Relaxed structures: SrCaCu2O4

Biaxial strain was applied to SrCaCu2O4 in the (001) plane. Positive strain is tensile. The atoms and the rest of the lattice relaxed, so that the only stress is the imposed one.

SrCaCu2O4 (P4/mmm), -0.5% biaxial strain in the (001) plane, relaxed in PBEsol (Quantum ESPRESSO) (doubtful):
{"group": "P4/mmm", "cell": {"a": 3.835, "c": 6.584}, "sites": [["Ca", "1c", 0.5, 0.5, 0], ["Cu", "2g", 0, 0, 0.231], ["O", "4i", 0, 0.5, 0.2365], ["Sr", "1d", 0.5, 0.5, 0.5]]}

SrCaCu2O4 (P4/mmm), +0.5% biaxial strain in the (001) plane, relaxed in PBEsol (Quantum ESPRESSO) (doubtful):
{"group": "P4/mmm", "cell": {"a": 3.873, "c": 6.546}, "sites": [["Ca", "1c", 0.5, 0.5, 0], ["Cu", "2g", 0, 0, 0.2299], ["O", "4i", 0, 0.5, 0.2365], ["Sr", "1d", 0.5, 0.5, 0.5]]}

SrCaCu2O4 (P4/mmm), +1% biaxial strain in the (001) plane, relaxed in PBEsol (Quantum ESPRESSO) (doubtful):
{"group": "P4/mmm", "cell": {"a": 3.893, "c": 6.534}, "sites": [["Ca", "1c", 0.5, 0.5, 0], ["Cu", "2g", 0, 0, 0.2299], ["O", "4i", 0, 0.5, 0.2366], ["Sr", "1d", 0.5, 0.5, 0.5]]}

SrCaCu2O4 (P4/mmm), +1% biaxial strain in the (001) plane, other dimensions held, relaxed in PBEsol (Quantum ESPRESSO) (doubtful):
{"group": "P4/mmm", "cell": {"a": 3.893, "c": 6.566}, "sites": [["Ca", "1c", 0.5, 0.5, 0], ["Cu", "2g", 0, 0, 0.23], ["O", "4i", 0, 0.5, 0.2366], ["Sr", "1d", 0.5, 0.5, 0.5]]}
